Crystal record: Zr4CuC2N (R-3m)

The starting structure is a calculated one, made by putting other elements into a structure from the Materials Project or the Crystallography Open Database and relaxing it with the learned potential PET-OMat.

r2SCAN: meta-GGA DFT (our DFT code), gave the structure
HSE06: hybrid DFT (our DFT code), at the r2SCAN geometry
PBEsol: plane-wave DFT (our DFT code), relaxed for itself

Computing times, on virtual CPUs of a shared AMD EPYC server
Method | k-points | One run
r2SCAN (our DFT code) | 12×12×12 | 2.2 min on 1 CPU
r2SCAN (VASP) | 12×12×12 | not given
PBEsol (our DFT code) | 12×12×12 | 84 s on 1 CPU
r2SCAN (our DFT code, second run) | 12×12×12 | 1.8 min on 2 CPUs
HSE06 (our DFT code) | 11×11×11 | 38 s on 16 CPUs
HISS (our DFT code) | 11×11×11 | 52 s on 16 CPUs
One run is the wall time to compute the 8-atom cell from scratch, at fixed geometry with those k-points, plus any analysis of its bands, orbitals and charges, which differs between methods.

The formation energy's elemental references include diamond-cubic C. HSE06 tends to make a metal's bands too wide and its moments too large, so a GGA is often nearer to measurement. The density of states is a broadened average over interpolated bands, and can be 20% or more from the value at the Fermi level itself.

The crystal is trigonal (R-3m). Its primitive cell in POSCAR format:
Zr4CuC2N
1.0
-1.6588 2.8731 0
1.6588 2.8731 0
-1.6588 -0.9577 -11.9158
C N Cu Zr
2 1 1 4
Direct
0.242 0.5161 0.2741
0.758 0.4839 0.7259
0.5 0 0.5
0 0 0
0.1291 0.7418 0.6127
0.8709 0.2582 0.3873
0.3891 0.2217 0.8326
0.6109 0.7783 0.1674

Property | Method and value
Formation energy (eV/atom) | r2SCAN gives −1.046, PBEsol gives −0.976
Volume per atom (Å³) | r2SCAN gives 14.20, PBEsol gives 13.85
Bulk modulus (GPa) | PBEsol gives 186
Density of states at E_F (states/eV per atom) | r2SCAN gives 0.51, HSE06 gives 0.40, PBEsol gives 0.60
Shear modulus (GPa) | PBEsol gives 108
Debye temperature from elasticity (K) | PBEsol gives 541

It has no band gap in r2SCAN, and the states at the Fermi level are mainly Zr d. It has none in HSE06 or HISS either.

At 0 K, PBEsol finds no imaginary vibration at the zone centre, though the machine-learned potential MACE-MPA-0 finds it unstable, with imaginary vibration in a supercell of 32 atoms (down to 77i cm⁻¹).